Relaxed structures: GaIn3N2Sb2

A uniaxial stress strained GaIn3N2Sb2 along [001]. Positive strain is tensile. Indices refer to the conventional cell of the ordered crystal (Pm). The atoms and the rest of the lattice relaxed, so that the only stress is the imposed one.

GaIn3N2Sb2 (Pm), relaxed in r2SCAN (VASP):
{"group": "Pm", "cell": {"a": 5.81, "b": 3.265, "c": 8.967, "beta": 91.59}, "sites": [["Ga", "1a", 0.0257, 0, 0.7871], ["In", "1a", 0.4136, 0, 0.0682], ["In", "1b", 0.5243, 0.5, 0.7124], ["In", "1b", 0.9342, 0.5, 0.4415], ["N", "1a", 0.3605, 0, 0.8202], ["N", "1b", 0.9022, 0.5, 0.6939], ["Sb", "1a", 0.9116, 0, 0.0814], ["Sb", "1b", 0.4282, 0.5, 0.3953]]}

GaIn3N2Sb2 (Pm), relaxed in PBEsol (VASP):
{"group": "Pm", "cell": {"a": 5.797, "b": 3.243, "c": 8.839, "beta": 91.62}, "sites": [["Ga", "1a", 0.0276, 0, 0.7856], ["In", "1a", 0.414, 0, 0.0717], ["In", "1b", 0.5267, 0.5, 0.7133], ["In", "1b", 0.9313, 0.5, 0.4356], ["N", "1a", 0.3609, 0, 0.8221], ["N", "1b", 0.9029, 0.5, 0.6923], ["Sb", "1a", 0.9115, 0, 0.0854], ["Sb", "1b", 0.4255, 0.5, 0.394]]}

GaIn3N2Sb2 (Pm), -1.2% uniaxial strain along [001], relaxed in r2SCAN (VASP):
{"group": "Pm", "cell": {"a": 5.824, "b": 3.271, "c": 8.858, "beta": 91.64}, "sites": [["Ga", "1a", 0.0283, 0, 0.7849], ["In", "1a", 0.4118, 0, 0.0725], ["In", "1b", 0.528, 0.5, 0.7152], ["In", "1b", 0.9314, 0.5, 0.4359], ["N", "1a", 0.3616, 0, 0.8215], ["N", "1b", 0.904, 0.5, 0.692], ["Sb", "1a", 0.9097, 0, 0.0817], ["Sb", "1b", 0.4256, 0.5, 0.3962]]}

GaIn3N2Sb2 (Pm), -1.2% uniaxial strain along [001], relaxed in PBEsol (VASP):
{"group": "Pm", "cell": {"a": 5.813, "b": 3.249, "c": 8.734, "beta": 91.69}, "sites": [["Ga", "1a", 0.0304, 0, 0.7836], ["In", "1a", 0.4118, 0, 0.0755], ["In", "1b", 0.5309, 0.5, 0.7163], ["In", "1b", 0.9286, 0.5, 0.4307], ["N", "1a", 0.362, 0, 0.823], ["N", "1b", 0.9047, 0.5, 0.6906], ["Sb", "1a", 0.9092, 0, 0.085], ["Sb", "1b", 0.4228, 0.5, 0.3952]]}

GaIn3N2Sb2 (Pm), +1.2% uniaxial strain along [001], relaxed in r2SCAN (VASP):
{"group": "Pm", "cell": {"a": 5.798, "b": 3.259, "c": 9.074, "beta": 91.5}, "sites": [["Ga", "1a", 0.0231, 0, 0.7889], ["In", "1a", 0.4154, 0, 0.0632], ["In", "1b", 0.5207, 0.5, 0.7097], ["In", "1b", 0.9373, 0.5, 0.4476], ["N", "1a", 0.3591, 0, 0.8185], ["N", "1b", 0.9002, 0.5, 0.6961], ["Sb", "1a", 0.9135, 0, 0.0813], ["Sb", "1b", 0.431, 0.5, 0.3946]]}

GaIn3N2Sb2 (Pm), +1.2% uniaxial strain along [001], relaxed in PBEsol (VASP):
{"group": "Pm", "cell": {"a": 5.781, "b": 3.237, "c": 8.947, "beta": 91.59}, "sites": [["Ga", "1a", 0.0249, 0, 0.7876], ["In", "1a", 0.4162, 0, 0.0675], ["In", "1b", 0.5228, 0.5, 0.7105], ["In", "1b", 0.934, 0.5, 0.4409], ["N", "1a", 0.3597, 0, 0.8208], ["N", "1b", 0.901, 0.5, 0.6941], ["Sb", "1a", 0.9139, 0, 0.0855], ["Sb", "1b", 0.428, 0.5, 0.3929]]}

GaIn3N2Sb2 (Pm), +2.4% uniaxial strain along [001], relaxed in r2SCAN (VASP):
{"group": "Pm", "cell": {"a": 5.787, "b": 3.251, "c": 9.181, "beta": 91.42}, "sites": [["Ga", "1a", 0.02, 0, 0.7913], ["In", "1a", 0.4185, 0, 0.0565], ["In", "1b", 0.5167, 0.5, 0.7064], ["In", "1b", 0.9403, 0.5, 0.4544], ["N", "1a", 0.3572, 0, 0.8159], ["N", "1b", 0.8975, 0.5, 0.6991], ["Sb", "1a", 0.9166, 0, 0.0825], ["Sb", "1b", 0.4336, 0.5, 0.3938]]}

GaIn3N2Sb2 (Pm), +2.4% uniaxial strain along [001], relaxed in PBEsol (VASP):
{"group": "Pm", "cell": {"a": 5.766, "b": 3.23, "c": 9.052, "beta": 91.5}, "sites": [["Ga", "1a", 0.0213, 0, 0.7903], ["In", "1a", 0.419, 0, 0.0618], ["In", "1b", 0.5182, 0.5, 0.7071], ["In", "1b", 0.9378, 0.5, 0.4476], ["N", "1a", 0.3578, 0, 0.8187], ["N", "1b", 0.8983, 0.5, 0.6969], ["Sb", "1a", 0.9166, 0, 0.0865], ["Sb", "1b", 0.4313, 0.5, 0.3911]]}

GaIn3N2Sb2 (Pm), +2.4% uniaxial strain along [001], other dimensions held, relaxed in r2SCAN (VASP):
{"group": "Pm", "cell": {"a": 5.81, "b": 3.264, "c": 9.181, "beta": 91.61}, "sites": [["Ga", "1a", 0.0212, 0, 0.7906], ["In", "1a", 0.4185, 0, 0.0569], ["In", "1b", 0.5176, 0.5, 0.7074], ["In", "1b", 0.9388, 0.5, 0.4541], ["N", "1a", 0.3576, 0, 0.8157], ["N", "1b", 0.8978, 0.5, 0.6991], ["Sb", "1a", 0.9167, 0, 0.0816], ["Sb", "1b", 0.4322, 0.5, 0.3946]]}

GaIn3N2Sb2 (Pm), +2.4% uniaxial strain along [001], other dimensions held, relaxed in PBEsol (VASP):
{"group": "Pm", "cell": {"a": 5.796, "b": 3.243, "c": 9.053, "beta": 91.66}, "sites": [["Ga", "1a", 0.0225, 0, 0.7895], ["In", "1a", 0.4186, 0, 0.0622], ["In", "1b", 0.5195, 0.5, 0.7082], ["In", "1b", 0.9366, 0.5, 0.4471], ["N", "1a", 0.3581, 0, 0.8183], ["N", "1b", 0.8985, 0.5, 0.6969], ["Sb", "1a", 0.9164, 0, 0.0857], ["Sb", "1b", 0.4302, 0.5, 0.392]]}
